Relaxed structures: TaMoC2

Hydrostatic pressure was applied to TaMoC2. The atoms and the lattice relaxed at each pressure.

TaMoC2 (R-3m), unstable to distortion according to a learned potential, relaxed in RPBE (VASP):
{"group": "R-3m", "cell": {"a": 3.15, "c": 15.3}, "sites": [["C", "6c", 0, 0, 0.2501], ["Mo", "3a", 0, 0, 0], ["Ta", "3b", 0, 0, 0.5]]}

TaMoC2 (R-3m), at 3 GPa, relaxed in PBE (Quantum ESPRESSO):
{"group": "R-3m", "cell": {"a": 3.125, "c": 15.186}, "sites": [["C", "6c", 0, 0, 0.2501], ["Mo", "3a", 0, 0, 0], ["Ta", "3b", 0, 0, 0.5]]}

TaMoC2 (R-3m), at 6 GPa, relaxed in PBE (Quantum ESPRESSO):
{"group": "R-3m", "cell": {"a": 3.116, "c": 15.142}, "sites": [["C", "6c", 0, 0, 0.2502], ["Mo", "3a", 0, 0, 0], ["Ta", "3b", 0, 0, 0.5]]}

TaMoC2 (R-3m), at 9 GPa, relaxed in PBE (Quantum ESPRESSO):
{"group": "R-3m", "cell": {"a": 3.108, "c": 15.1}, "sites": [["C", "6c", 0, 0, 0.2503], ["Mo", "3a", 0, 0, 0], ["Ta", "3b", 0, 0, 0.5]]}

TaMoC2 (R-3m), at 9 GPa, relaxed in RPBE (VASP):
{"group": "R-3m", "cell": {"a": 3.122, "c": 15.164}, "sites": [["C", "6c", 0, 0, 0.2503], ["Mo", "3a", 0, 0, 0], ["Ta", "3b", 0, 0, 0.5]]}
